Relaxed structures: Cs2CaSe2

In Cs2CaSe2, one Se atom in 12 was replaced by P, S or As. All runs used one cell of 30 atoms, in which the atoms and the lattice relaxed.

Cs2CaSe2 (C2/c), relaxed in HSE06:
{"group": "C2/c", "cell": {"a": 10.913, "b": 14.349, "c": 7.376, "beta": 132.42}, "sites": [["Ca", "4e", 0, 0.0001, 0.75], ["Cs", "8f", 0.1429, 0.3506, 0.6429], ["Se", "8f", 0.198, 0.1018, 0.6976]]}

Cs2CaSe2 (C2/c), relaxed in r2SCAN:
{"group": "C2/c", "cell": {"a": 10.836, "b": 14.43, "c": 7.335, "beta": 132.51}, "sites": [["Ca", "4e", 0, 0.0001, 0.75], ["Cs", "8f", 0.1452, 0.3503, 0.6452], ["Se", "8f", 0.1975, 0.1024, 0.6971]]}

Cs2CaSe2 (started in C2/c), relaxed in HISS:
{"group": "Ibam", "cell": {"a": 8.037, "b": 14.268, "c": 7.349}, "sites": [["Ca", "4b", 0, 0.5, 0.25], ["Cs", "8j", 0.1417, 0.1493, 0.5], ["Se", "8j", 0.1988, 0.3981, 0.5]]}

P substituting for Se in Cs2CaSe2 (C2/c), 1 in 12, spin-polarized, relaxed in HSE06:
30
Lattice="4.054 7.1851 -3.6847 -4.0072 7.1581 3.6831 8.0795 0.0245 14.7559" pbc="T T T"
Ca 4.053 7.159 -1.845
Se 2.451 5.714 0.016
Cs 1.131 9.292 -0.005
Ca 4.062 7.194 1.844
P 1.645 1.473 3.671
Cs 1.228 5.019 3.685
Se -2.392 5.674 3.686
Se 5.674 5.758 3.691
Se 2.469 8.664 3.68
Cs -1.122 9.297 3.689
Cs 2.909 12.211 3.678
Ca 4.064 7.21 5.533
Cs 2.898 2.172 7.379
Cs 6.945 5.055 7.382
Se 2.443 5.751 7.363
Se 5.656 8.658 7.388
Cs 1.205 9.371 7.374
Cs 5.241 12.232 7.375
Ca 4.051 7.19 9.219
Cs 5.199 2.151 11.066
Cs 9.232 5.052 11.074
Se 5.65 5.718 11.053
Se 2.474 8.646 11.078
Se 10.527 8.645 11.078
Cs 6.936 9.321 11.056
Se 6.528 12.892 11.075
Ca 4.065 7.171 12.911
Cs 6.945 5.025 14.764
Se 5.654 8.635 14.755
Ca 4.075 7.164 16.604

P substituting for Se in Cs2CaSe2 (C2/c), 1 in 12, spin-polarized, relaxed in PBEsol:
30
Lattice="3.9662 7.0809 -3.6176 -3.9264 7.0576 3.616 7.9195 0.0208 14.4968" pbc="T T T"
Ca 3.966 7.056 -1.81
Se 2.375 5.613 0.016
Cs 1.127 9.159 -0.006
Ca 3.971 7.09 1.812
P 1.632 1.457 3.607
Cs 1.225 4.919 3.623
Se -2.318 5.584 3.618
Se 5.571 5.656 3.626
Se 2.4 8.564 3.617
Cs -1.114 9.161 3.615
Cs 2.821 12.059 3.615
Ca 3.978 7.107 5.436
Se 2.374 5.65 7.233
Cs 1.189 9.226 7.246
Cs 5.146 12.056 7.242
Cs 2.822 2.135 7.256
Cs 6.784 4.984 7.251
Se 5.562 8.546 7.257
Ca 3.968 7.085 9.056
Cs 5.116 2.114 10.873
Cs 9.062 4.982 10.881
Se 5.554 5.617 10.857
Se 2.405 8.537 10.883
Se 10.296 8.539 10.887
Cs 6.777 9.182 10.864
Se 6.375 12.69 10.886
Ca 3.983 7.065 12.683
Cs 6.788 4.96 14.503
Se 5.559 8.53 14.49
Ca 3.998 7.064 16.311

P substituting for Se in Cs2CaSe2 (C2/c), 1 in 12, spin-polarized, relaxed in r2SCAN:
30
Lattice="4.0228 7.2178 -3.6656 -3.9786 7.1916 3.6633 8.0187 0.0227 14.6769" pbc="T T T"
Ca 4.019 7.192 -1.837
Se 2.434 5.73 0.013
Cs 1.141 9.34 -0.008
Ca 4.025 7.227 1.836
P 1.629 1.48 3.652
Cs 1.23 5.023 3.668
Se -2.379 5.695 3.665
Se 5.625 5.778 3.672
Se 2.455 8.718 3.661
Cs -1.125 9.343 3.651
Cs 2.868 12.28 3.664
Ca 4.03 7.244 5.503
Cs 6.874 5.073 7.338
Se 2.429 5.768 7.323
Se 5.608 8.704 7.349
Cs 1.214 9.416 7.336
Cs 5.215 12.282 7.335
Cs 2.862 2.185 7.355
Ca 4.02 7.22 9.169
Cs 5.175 2.162 11.012
Cs 9.178 5.069 11.011
Se 5.602 5.734 10.995
Se 2.459 8.692 11.018
Se 10.45 8.692 11.016
Cs 6.865 9.366 11
Se 6.48 12.942 11.015
Ca 4.032 7.202 12.842
Cs 6.877 5.045 14.679
Se 5.606 8.682 14.674
Ca 4.043 7.196 16.514

P substituting for Se in Cs2CaSe2 (C2/c), 1 in 12, spin-polarized, relaxed in HISS:
30
Lattice="4.0487 7.1459 -3.6755 -4 7.118 3.6739 8.0444 0.0255 14.6941" pbc="T T T"
Ca 4.046 7.122 -1.842
Se 2.44 5.681 0.01
Cs 1.121 9.24 -0.007
Ca 4.052 7.156 1.833
P 1.641 1.469 3.658
Cs 1.21 4.995 3.671
Se -2.383 5.64 3.679
Se 5.664 5.727 3.677
Se 2.453 8.618 3.661
Cs -1.112 9.245 3.671
Cs 2.909 12.147 3.663
Ca 4.049 7.172 5.508
Cs 6.931 5.029 7.347
Se 2.423 5.719 7.329
Cs 1.188 9.321 7.346
Cs 5.213 12.166 7.345
Cs 2.895 2.161 7.354
Se 5.641 8.612 7.359
Ca 4.032 7.149 9.181
Cs 5.164 2.138 11.024
Cs 9.188 5.024 11.024
Se 5.632 5.685 11.011
Se 2.451 8.601 11.032
Se 10.483 8.598 11.021
Cs 6.919 9.268 11.008
Se 6.496 12.82 11.023
Ca 4.043 7.133 12.86
Cs 6.924 4.996 14.702
Se 5.633 8.588 14.7
Ca 4.049 7.121 16.539

S substituting for Se in Cs2CaSe2 (C2/c), 1 in 12, relaxed in HSE06:
30
Lattice="3.9904 7.1377 -3.6787 -4.0389 7.1633 3.6763 8.0429 -0.0291 14.7247" pbc="T T T"
Ca 4.053 7.181 -1.807
Se 2.421 5.688 -0.015
Cs 1.132 9.293 -0.012
Ca 4.017 7.166 1.815
Cs -1.151 9.297 3.644
S 1.545 1.382 3.701
Cs 1.184 4.888 3.658
Se 5.551 5.643 3.674
Se -2.4 5.728 3.684
Se 2.408 8.61 3.667
Cs 2.797 12.175 3.681
Ca 3.976 7.132 5.512
Se 5.598 8.576 7.35
Cs 2.844 2.122 7.381
Cs 6.865 4.989 7.368
Se 2.382 5.678 7.36
Cs 1.003 9.224 7.355
Cs 5.094 12.127 7.361
Ca 3.985 7.142 9.196
Se 5.591 5.688 11.037
Se 2.377 8.587 11.04
Cs 6.885 9.269 11.042
Cs 5.182 2.123 11.051
Cs 9.187 5.008 11.067
Se 10.486 8.607 11.07
Se 6.404 12.825 11.065
Ca 3.991 7.14 12.881
Cs 6.889 5.032 14.722
Se 5.595 8.608 14.712
Ca 4.021 7.148 16.575

S substituting for Se in Cs2CaSe2 (C2/c), 1 in 12, relaxed in PBEsol:
30
Lattice="3.8988 7.0493 -3.6099 -3.9504 7.0779 3.6096 7.8731 -0.0289 14.465" pbc="T T T"
Ca 3.96 7.09 -1.774
Se 2.349 5.603 -0.008
Cs 1.124 9.176 -0.004
Ca 3.928 7.081 1.788
S 1.534 1.385 3.632
Cs 1.181 4.832 3.595
Se -2.33 5.64 3.616
Se 5.446 5.557 3.61
Se 2.334 8.521 3.606
Cs -1.155 9.184 3.596
Cs 2.711 12.03 3.619
Ca 3.89 7.046 5.417
Cs 2.764 2.095 7.24
Cs 6.691 4.931 7.237
Se 2.316 5.592 7.233
Se 5.496 8.49 7.219
Cs 1.008 9.111 7.224
Cs 5.006 11.982 7.234
Ca 3.902 7.056 9.034
Se 5.49 5.602 10.842
Se 2.311 8.502 10.844
Cs 6.717 9.153 10.847
Cs 5.099 2.095 10.855
Cs 9.008 4.947 10.874
Se 10.241 8.516 10.879
Se 6.246 12.65 10.872
Ca 3.907 7.054 12.652
Cs 6.719 4.973 14.463
Se 5.493 8.521 14.451
Ca 3.938 7.06 16.281

S substituting for Se in Cs2CaSe2 (C2/c), 1 in 12, relaxed in r2SCAN:
30
Lattice="3.9526 7.1776 -3.6572 -4.0085 7.208 3.6557 7.974 -0.0327 14.64" pbc="T T T"
Ca 4.013 7.219 -1.798
Se 2.399 5.714 -0.014
Cs 1.135 9.353 -0.003
Ca 3.977 7.204 1.807
Cs 1.185 4.911 3.637
Se 2.388 8.668 3.647
Cs -1.17 9.361 3.647
S 1.534 1.398 3.68
Se 5.495 5.665 3.652
Se -2.387 5.756 3.664
Cs 2.749 12.243 3.663
Ca 3.94 7.172 5.481
Cs 2.799 2.138 7.32
Cs 6.783 5.011 7.323
Se 2.364 5.701 7.317
Se 5.543 8.632 7.308
Cs 1.015 9.281 7.313
Cs 5.063 12.19 7.322
Ca 3.948 7.181 9.143
Cs 5.156 2.138 10.985
Cs 9.121 5.028 11.002
Se 5.534 5.711 10.976
Se 2.356 8.645 10.973
Se 10.4 8.663 11.007
Cs 6.808 9.326 10.976
Se 6.346 12.89 11.001
Ca 3.951 7.183 12.806
Cs 6.805 5.057 14.635
Se 5.538 8.667 14.627
Ca 3.983 7.19 16.48

S substituting for Se in Cs2CaSe2 (C2/c), 1 in 12, relaxed in HISS:
30
Lattice="3.9841 7.0993 -3.6709 -4.0326 7.1238 3.6667 8.004 -0.031 14.6611" pbc="T T T"
Ca 4.048 7.146 -1.807
Se 2.411 5.657 -0.025
Cs 1.122 9.243 -0.015
Ca 4.004 7.125 1.804
Cs 1.168 4.86 3.644
Se 2.391 8.564 3.644
Cs -1.141 9.247 3.626
S 1.545 1.376 3.693
Se 5.535 5.608 3.658
Se -2.389 5.696 3.677
Cs 2.792 12.11 3.664
Ca 3.957 7.094 5.488
Cs 2.833 2.108 7.348
Cs 6.846 4.96 7.332
Se 2.359 5.645 7.325
Se 5.58 8.529 7.32
Cs 0.976 9.171 7.328
Cs 5.059 12.06 7.328
Ca 3.962 7.101 9.157
Cs 5.146 2.11 11.004
Cs 9.14 4.981 11.014
Se 5.57 5.655 10.994
Se 2.348 8.538 10.992
Se 10.441 8.56 11.012
Cs 6.867 9.216 10.99
Se 6.368 12.751 11.011
Ca 3.964 7.101 12.828
Cs 6.865 5.004 14.657
Se 5.57 8.56 14.654
Ca 3.992 7.105 16.508

As substituting for Se in Cs2CaSe2 (C2/c), 1 in 12, spin-polarized, relaxed in HSE06:
30
Lattice="4.0781 7.2105 -3.6934 -3.9986 7.1641 3.6893 8.0898 0.0402 14.7798" pbc="T T T"
Ca 4.044 7.158 -1.867
Se 2.459 5.732 0.021
Cs 1.149 9.305 -0.013
Ca 4.07 7.2 1.862
As 1.673 1.528 3.668
Cs 1.208 5.108 3.706
Se -2.408 5.662 3.687
Se 5.72 5.803 3.702
Se 2.485 8.678 3.696
Cs -1.114 9.317 3.675
Cs 2.958 12.221 3.682
Ca 4.096 7.235 5.547
Cs 2.922 2.188 7.399
Cs 6.971 5.082 7.389
Se 2.472 5.776 7.377
Se 5.674 8.694 7.406
Cs 1.29 9.429 7.387
Cs 5.296 12.282 7.385
Ca 4.078 7.212 9.237
Cs 5.203 2.162 11.084
Cs 9.246 5.067 11.074
Se 5.672 5.733 11.07
Se 2.512 8.676 11.101
Se 10.533 8.661 11.079
Cs 6.95 9.35 11.07
Se 6.569 12.93 11.077
Ca 4.093 7.189 12.933
Cs 6.96 5.02 14.791
Se 5.675 8.649 14.786
Ca 4.083 7.174 16.623

As substituting for Se in Cs2CaSe2 (C2/c), 1 in 12, spin-polarized, relaxed in PBEsol:
30
Lattice="3.9904 7.107 -3.6249 -3.9149 7.0628 3.6217 7.929 0.0391 14.5193" pbc="T T T"
Ca 3.957 7.057 -1.828
Se 2.383 5.63 0.022
Cs 1.147 9.173 -0.012
Ca 3.981 7.096 1.828
As 1.656 1.513 3.604
Cs 1.207 5.013 3.642
Se -2.332 5.573 3.621
Se 5.621 5.705 3.635
Se 2.416 8.576 3.631
Cs -1.104 9.178 3.597
Cs 2.873 12.066 3.617
Ca 4.012 7.132 5.449
Se 2.403 5.677 7.246
Cs 2.846 2.153 7.279
Cs 6.813 5.013 7.259
Se 5.58 8.585 7.275
Cs 1.275 9.285 7.258
Cs 5.205 12.108 7.251
Ca 3.996 7.109 9.072
Cs 5.119 2.127 10.891
Cs 9.078 5 10.884
Se 5.576 5.633 10.873
Se 2.446 8.568 10.905
Se 10.301 8.558 10.89
Cs 6.789 9.213 10.881
Se 6.418 12.73 10.89
Ca 4.012 7.084 12.704
Cs 6.804 4.956 14.53
Se 5.582 8.545 14.519
Ca 4.008 7.077 16.33

As substituting for Se in Cs2CaSe2 (C2/c), 1 in 12, spin-polarized, relaxed in r2SCAN:
30
Lattice="4.0476 7.2431 -3.6732 -3.9675 7.1956 3.6687 8.0299 0.0406 14.7001" pbc="T T T"
Ca 4.012 7.194 -1.857
Se 2.445 5.748 0.019
Cs 1.16 9.353 -0.016
Ca 4.036 7.235 1.851
As 1.656 1.536 3.649
Cs -1.113 9.36 3.633
Cs 1.215 5.112 3.687
Se -2.393 5.682 3.667
Se 5.673 5.824 3.682
Se 2.472 8.731 3.675
Cs 2.92 12.287 3.665
Ca 4.064 7.269 5.516
Cs 6.903 5.1 7.347
Se 2.459 5.793 7.337
Cs 5.273 12.332 7.343
Cs 2.886 2.201 7.381
Se 5.628 8.74 7.366
Cs 1.297 9.473 7.351
Ca 4.049 7.243 9.186
Cs 5.18 2.175 11.031
Cs 9.197 5.086 11.014
Se 5.627 5.749 11.01
Se 2.499 8.721 11.041
Se 10.457 8.71 11.018
Cs 6.879 9.395 11.016
Se 6.525 12.979 11.019
Ca 4.062 7.219 12.862
Cs 6.897 5.04 14.705
Se 5.63 8.695 14.703
Ca 4.055 7.207 16.533

As substituting for Se in Cs2CaSe2 (C2/c), 1 in 12, spin-polarized, relaxed in HISS:
30
Lattice="4.0724 7.1702 -3.6841 -3.9925 7.1238 3.6802 8.0551 0.0405 14.718" pbc="T T T"
Ca 4.035 7.12 -1.863
Se 2.447 5.699 0.015
Cs 1.136 9.253 -0.014
Ca 4.059 7.16 1.85
As 1.669 1.523 3.656
Cs 1.188 5.082 3.692
Se -2.4 5.629 3.681
Se 5.711 5.772 3.687
Se 2.468 8.63 3.676
Cs -1.104 9.264 3.657
Cs 2.959 12.155 3.666
Ca 4.08 7.196 5.522
Se 2.452 5.743 7.344
Cs 2.921 2.176 7.376
Cs 6.958 5.055 7.354
Se 5.658 8.647 7.378
Cs 1.273 9.376 7.359
Cs 5.267 12.215 7.355
Ca 4.058 7.169 9.199
Cs 5.168 2.148 11.042
Cs 9.203 5.038 11.025
Se 5.652 5.698 11.028
Se 10.489 8.613 11.022
Cs 6.931 9.297 11.022
Se 6.536 12.856 11.026
Se 2.49 8.63 11.055
Ca 4.07 7.15 12.882
Cs 6.939 4.991 14.729
Se 5.654 8.601 14.731
Ca 4.057 7.132 16.559
